Relaxed structures: CaMg3

Films of CaMg3 were cut with (0001), (10-10) or (10-11) faces. Each has the bulk's composition, and bare surfaces. Indices refer to the conventional cell of the ordered crystal (P63/mmc). On the hexagonal axes of the simpler crystal in which Mg and Ca aren't told apart, (0001) is of the type {0001}, (10-10) is of the type {10-10} and (10-11) is of the type {10-12}. The in-plane lattice was held at the bulk's, and all atoms relaxed.

CaMg3 (P63/mmc), relaxed in r2SCAN (our DFT code):
{"group": "P6_3/mmc", "cell": {"a": 6.853, "c": 5.284}, "sites": [["Ca", "2c", "1/3", "2/3", 0.25], ["Mg", "6h", 0.1576, 0.3153, 0.75]]}

CaMg3 (P63/mmc), relaxed in PBEsol (our DFT code):
{"group": "P6_3/mmc", "cell": {"a": 6.78, "c": 5.28}, "sites": [["Ca", "2c", "1/3", "2/3", 0.25], ["Mg", "6h", 0.1594, 0.3189, 0.75]]}

CaMg3 (P63/mmc), relaxed in TM (VASP):
{"group": "P6_3/mmc", "cell": {"a": 6.765, "c": 5.245}, "sites": [["Ca", "2c", "1/3", "2/3", 0.25], ["Mg", "6h", 0.1585, 0.317, 0.75]]}

The (0001) surface of CaMg3 (P63/mmc), 10.6 Å film, relaxed in r2SCAN (our DFT code):
16
Lattice="6.8529 0 0 -3.4265 5.9348 0 0 0 20.9199" pbc="T T F"
Ca 0 3.957 6.311
Mg 1.594 0.92 6.43
Mg 5.259 0.92 6.43
Mg 3.426 4.095 6.43
Mg 0 1.883 9.093
Ca 3.426 1.978 9.068
Mg -1.796 4.993 9.093
Mg 1.796 4.993 9.093
Mg 1.63 0.941 11.827
Mg 5.223 0.941 11.827
Mg 3.426 4.052 11.827
Ca 0 3.957 11.852
Mg 0 1.84 14.49
Mg -1.833 5.015 14.49
Mg 1.833 5.015 14.49
Ca 3.426 1.978 14.609

The (0001) surface of CaMg3 (P63/mmc), 10.6 Å film, relaxed in PBEsol (our DFT code):
16
Lattice="6.7804 0 0 -3.3902 5.872 0 0 0 20.9199" pbc="T T F"
Ca 0 3.915 6.323
Mg 1.6 0.924 6.445
Mg 5.181 0.924 6.445
Mg 3.39 4.025 6.445
Mg 0 1.882 9.098
Ca 3.39 1.957 9.076
Mg -1.761 4.931 9.098
Mg 1.761 4.931 9.098
Mg 1.63 0.941 11.822
Mg 5.151 0.941 11.822
Ca 0 3.915 11.844
Mg 3.39 3.99 11.822
Mg 0 1.847 14.475
Mg -1.79 4.948 14.475
Mg 1.79 4.948 14.475
Ca 3.39 1.957 14.597

The (0001) surface of CaMg3 (P63/mmc), 10.6 Å film, relaxed in TM (VASP):
16
Lattice="6.7649 0 0 -3.3825 5.8586 0 0 0 20.9199" pbc="T T F"
Ca 0 3.906 6.301
Mg 1.591 0.919 6.467
Mg 5.174 0.919 6.467
Mg 3.382 4.021 6.467
Mg 0 1.87 9.095
Ca 3.382 1.953 9.103
Mg -1.763 4.924 9.095
Mg 1.763 4.924 9.095
Mg 1.619 0.935 11.825
Mg 5.146 0.935 11.825
Ca 0 3.906 11.817
Mg 3.382 3.989 11.825
Mg 0 1.837 14.453
Mg -1.791 4.94 14.453
Mg 1.791 4.94 14.453
Ca 3.382 1.953 14.619

The (10-10) surface of CaMg3 (P63/mmc), 11.7 Å film, relaxed in r2SCAN (our DFT code):
16
Lattice="6.8529 0 0 0 5.284 0 0 0 22.7863" pbc="T T F"
Ca 0 1.321 6.338
Mg 3.426 1.321 6.796
Mg 1.77 3.963 7.502
Mg 5.083 3.963 7.502
Mg 1.709 1.321 9.372
Mg 5.144 1.321 9.372
Mg 3.426 3.963 10.229
Ca 0 3.963 10.468
Ca 3.426 1.321 12.318
Mg 0 1.321 12.558
Mg 1.717 3.963 13.414
Mg 5.136 3.963 13.414
Mg 1.657 1.321 15.284
Mg 5.196 1.321 15.284
Mg 0 3.963 15.99
Ca 3.426 3.963 16.448

The (10-10) surface of CaMg3 (P63/mmc), 11.7 Å film, relaxed in PBEsol (our DFT code):
16
Lattice="6.7804 0 0 0 5.2799 0 0 0 22.7863" pbc="T T F"
Ca 0 1.32 6.396
Mg 3.39 1.32 6.81
Mg 1.744 3.96 7.534
Mg 5.036 3.96 7.534
Mg 1.69 1.32 9.401
Mg 5.09 1.32 9.401
Mg 3.39 3.96 10.27
Ca 0 3.96 10.467
Ca 3.39 1.32 12.32
Mg 0 1.32 12.517
Mg 1.7 3.96 13.386
Mg 5.08 3.96 13.386
Mg 1.646 1.32 15.252
Mg 5.134 1.32 15.252
Mg 0 3.96 15.976
Ca 3.39 3.96 16.39

The (10-11) surface of CaMg3 (P63/mmc), 11.8 Å film, relaxed in r2SCAN (our DFT code):
24
Lattice="8.6534 -0.0139 0 -2.7034 6.2971 0 0 0 24.0671" pbc="T T F"
Mg 0.714 2.075 6.559
Mg -0.707 5.386 6.559
Ca 2.522 4.812 7.605
Mg 3.369 1.447 8.06
Ca 6.527 2.802 8.22
Mg 5.56 6.116 8.363
Mg 1.004 2.381 9.751
Mg -0.285 5.385 9.751
Mg 5.327 0.486 10.4
Mg 4.021 3.528 10.4
Ca 5.68 6.167 11.642
Mg 6.964 2.99 11.722
Mg 2.83 1.215 12.345
Ca 1.41 4.334 12.425
Mg 5.772 0.677 13.667
Mg 4.466 3.719 13.667
Mg 0.135 1.837 14.316
Mg -1.278 5.13 14.316
Mg 1.529 4.385 15.705
Ca 3.266 1.402 15.847
Mg 6.424 2.758 16.007
Ca 4.567 5.69 16.463
Mg 0.425 2.143 17.508
Mg -0.857 5.129 17.508

The (10-11) surface of CaMg3 (P63/mmc), 11.8 Å film, relaxed in PBEsol (our DFT code):
24
Lattice="8.5937 0 0 -2.6748 6.2305 0 0 0 24.0671" pbc="T T F"
Mg 0.689 2.053 6.585
Mg -0.712 5.316 6.585
Ca 2.497 4.761 7.62
Mg 3.38 1.451 8.039
Ca 6.488 2.785 8.26
Mg 5.493 6.048 8.406
Mg 1.008 2.35 9.758
Mg -0.277 5.343 9.758
Mg 5.304 0.472 10.405
Mg 3.995 3.52 10.405
Mg 6.923 2.972 11.712
Ca 5.665 6.122 11.657
Mg 2.809 1.206 12.355
Ca 1.392 4.287 12.41
Mg 5.737 0.658 13.662
Mg 4.428 3.706 13.662
Mg 0.131 1.828 14.309
Mg -1.26 5.066 14.309
Mg 1.565 4.361 15.661
Ca 3.245 1.393 15.807
Mg 6.352 2.727 16.028
Ca 4.56 5.647 16.447
Mg 0.45 2.125 17.482
Mg -0.824 5.093 17.482
